Relaxed structures: Sr3AlAs3

A uniaxial stress strained Sr3AlAs3 along [100]. Positive strain is tensile. The atoms and the rest of the lattice relaxed, so that the only stress is the imposed one.

Sr3AlAs3 (Cmce), -1.5% uniaxial strain along [100], relaxed in r2SCAN (VASP):
{"group": "Cmce", "cell": {"a": 18.932, "b": 6.632, "c": 12.765}, "sites": [["Al", "8d", 0.0848, 0, 0], ["As", "8f", 0, 0.2102, 0.102], ["As", "16g", 0.1587, 0.2032, 0.8799], ["Sr", "8f", 0, 0.1728, 0.3487], ["Sr", "16g", 0.1764, 0.1861, 0.6312]]}

Sr3AlAs3 (Cmce), -1.5% uniaxial strain along [100], relaxed in PBE (VASP):
{"group": "Cmce", "cell": {"a": 19.034, "b": 6.664, "c": 12.823}, "sites": [["Al", "8d", 0.085, 0, 0], ["As", "8f", 0, 0.2108, 0.1029], ["As", "16g", 0.159, 0.2045, 0.8794], ["Sr", "8f", 0, 0.1739, 0.3493], ["Sr", "16g", 0.1764, 0.1865, 0.6309]]}

Sr3AlAs3 (Cmce), -3% uniaxial strain along [100], relaxed in r2SCAN (VASP):
{"group": "Cmce", "cell": {"a": 18.643, "b": 6.672, "c": 12.785}, "sites": [["Al", "8d", 0.085, 0, 0], ["As", "8f", 0, 0.212, 0.1018], ["As", "16g", 0.159, 0.2024, 0.8797], ["Sr", "8f", 0, 0.1715, 0.3484], ["Sr", "16g", 0.1757, 0.1841, 0.6312]]}

Sr3AlAs3 (Cmce), -3% uniaxial strain along [100], relaxed in PBE (VASP):
{"group": "Cmce", "cell": {"a": 18.744, "b": 6.705, "c": 12.843}, "sites": [["Al", "8d", 0.0851, 0, 0], ["As", "8f", 0, 0.2127, 0.1027], ["As", "16g", 0.1592, 0.2038, 0.8792], ["Sr", "8f", 0, 0.1726, 0.349], ["Sr", "16g", 0.1757, 0.1845, 0.6309]]}

Sr3AlAs3 (Cmce), -4.5% uniaxial strain along [100], relaxed in r2SCAN (VASP):
{"group": "Cmce", "cell": {"a": 18.355, "b": 6.718, "c": 12.8}, "sites": [["Al", "8d", 0.0853, 0, 0], ["As", "8f", 0, 0.2136, 0.1015], ["As", "16g", 0.1592, 0.2016, 0.8794], ["Sr", "8f", 0, 0.1695, 0.348], ["Sr", "16g", 0.175, 0.1818, 0.6311]]}

Sr3AlAs3 (Cmce), -4.5% uniaxial strain along [100], relaxed in PBE (VASP):
{"group": "Cmce", "cell": {"a": 18.454, "b": 6.754, "c": 12.858}, "sites": [["Al", "8d", 0.0854, 0, 0], ["As", "8f", 0, 0.2143, 0.1024], ["As", "16g", 0.1594, 0.2031, 0.879], ["Sr", "8f", 0, 0.1707, 0.3487], ["Sr", "16g", 0.175, 0.1821, 0.6309]]}

Sr3AlAs3 (Cmce), -4.5% uniaxial strain along [100], other dimensions held, relaxed in r2SCAN (VASP):
{"group": "Cmce", "cell": {"a": 18.355, "b": 6.597, "c": 12.743}, "sites": [["Al", "8d", 0.0852, 0, 0], ["As", "8f", 0, 0.2145, 0.1018], ["As", "16g", 0.1594, 0.2014, 0.8789], ["Sr", "8f", 0, 0.1725, 0.3473], ["Sr", "16g", 0.1751, 0.1831, 0.6314]]}

Sr3AlAs3 (Cmce), -4.5% uniaxial strain along [100], other dimensions held, relaxed in PBE (VASP):
{"group": "Cmce", "cell": {"a": 18.454, "b": 6.627, "c": 12.8}, "sites": [["Al", "8d", 0.0853, 0, 0], ["As", "8f", 0, 0.2153, 0.1027], ["As", "16g", 0.1597, 0.2027, 0.8784], ["Sr", "8f", 0, 0.1739, 0.348], ["Sr", "16g", 0.1751, 0.1836, 0.6311]]}
